Relaxed structures: Al2InGaSe4

One point defect at a time was put into a sheet of Al2InGaSe4: Se vacancy (next to 2 Al and 1 Ga); Al vacancy (next to 1 In and 3 Se). The perfect cell has 32 atoms. Its lattice was held, and the atoms relaxed.

A neutral Se vacancy (next to 2 Al and 1 Ga) in a sheet of Al2InGaSe4, 32-atom cell, relaxed in PBE (GPAW):
31
Lattice="-6.6835 7.7074 0 -6.6835 -7.7074 0 0 0 18.1516" pbc="T T F"
Se -7.818 1.927 6.483
Se -7.805 -2.113 6.565
Se -7.805 5.967 6.565
Se -4.424 -3.885 6.652
Se -11.107 0.032 6.652
Se -4.367 0.021 6.652
Se -4.367 3.833 6.652
Al -6.729 -7.282 7.51
Al -6.729 -4.279 7.51
Al -6.695 -0.07 7.464
Al -6.695 3.924 7.464
Ga -9.999 -1.909 7.91
Ga -3.316 -1.945 7.91
Ga -9.98 1.927 7.897
Ga -3.467 1.927 8.044
In -6.78 -0.01 10.127
In -6.78 3.863 10.127
In -6.759 -3.921 10.176
In -0.076 0.068 10.176
Al -9.964 -1.907 10.468
Al -3.281 -1.947 10.468
Al -9.951 1.927 10.462
Al -3.228 1.927 10.644
Se -4.393 -3.865 11.505
Se -11.077 0.012 11.505
Se -4.426 -0.019 11.476
Se -4.426 3.873 11.476
Se -7.84 -1.942 11.617
Se -7.828 1.927 11.623
Se -7.84 5.796 11.617
Se -7.831 -5.781 11.805

A neutral Al vacancy (next to 1 In and 3 Se) in a sheet of Al2InGaSe4, 32-atom cell, spin-polarized, relaxed in PBE (GPAW):
31
Lattice="-6.6835 7.7074 0 -6.6835 -7.7074 0 0 0 18.1516" pbc="T T F"
Se -7.874 -5.799 6.565
Se -11.128 0 6.627
Se -7.874 5.799 6.565
Se -4.433 -3.817 6.672
Se -4.433 3.817 6.672
Se -7.792 -1.801 6.975
Se -7.792 1.801 6.975
Se -4.6 0 7.115
Al -6.708 -3.877 7.547
Al -6.708 3.877 7.547
Al -0.002 0 7.569
Ga -10.119 -1.945 7.934
Ga -10.119 1.945 7.934
Ga -3.313 -1.951 8.021
Ga -3.313 1.951 8.021
In -6.683 0 8.974
In -6.678 -3.952 10.251
In -0.055 0 10.258
In -6.678 3.952 10.251
Al -10.006 -1.9 10.461
Al -10.006 1.9 10.461
Al -3.267 -1.934 10.565
Al -3.267 1.934 10.565
Se -7.687 -1.656 11.075
Se -7.687 1.656 11.075
Se -4.587 0 11.193
Se -4.344 -3.89 11.601
Se -11.072 0 11.593
Se -4.344 3.89 11.601
Se -7.848 -5.787 11.768
Se -7.848 5.787 11.768
